Trigonal MgZn4Se5 from first principles

This crystal was built from MgZn4Te5 (R3m; itself made from ZnTe by substitution) by replacing Te by Se.

PBE: plane-wave DFT (VASP), gave the structure
SevenNet-l3i5: machine-learned potential, relaxed for itself

Computing times, on virtual CPUs of a shared server
Method | k-points | One run
PBE (VASP) | 7×7×7 | 3.8 min on 2 CPUs
SevenNet-l3i5 | n/a | under 1 s on 1 CPU
One run is the wall time to compute the 10-atom cell from scratch, at fixed geometry with those k-points, plus any analysis of its bands, orbitals and charges, which differs between methods.

The crystal is trigonal (R3m). Its primitive cell in JSON:
{"lattice_angstrom": [[-4.0895, 0.0, 0.0], [2.0447, -3.5416, 0.0], [2.0447, 1.1805, 16.7347]], "species": ["Mg", "Zn", "Zn", "Zn", "Zn", "Se", "Se", "Se", "Se", "Se"], "fractional": [[0.8001, 0.9001, 0.7002], [0.6033, 0.3016, 0.9049], [0.997, 0.4985, 0.4954], [0.199, 0.0995, 0.2985], [0.401, 0.7005, 0.1015], [0.9037, 0.9519, 0.8556], [0.0959, 0.5479, 0.6438], [0.298, 0.149, 0.447], [0.5, 0.75, 0.25], [0.7021, 0.3511, 0.0532]]}

Mg has 4 Se at 2.54 to 2.60 Å; Zn has 4 Se at 2.48 to 2.50 Å.

Property | PBE | SevenNet-l3i5
Band gap (eV) | 1.28 | n/a
Formation energy (eV/atom) | −0.809 | −0.817
Volume per atom (Å³) | 24.24 | 24.29
Bulk modulus (GPa) | n/a | 54
Harmonic-mean electron mass (m_e) | 0.105 | n/a
Harmonic-mean hole mass (m_e) | 0.27 | n/a

In PBE the gap is direct; the valence edge is mainly Se p; the conduction edge is mainly Zn s and Se s.

At 0 K, SevenNet-l3i5 finds no imaginary vibration in a supercell of 40 atoms.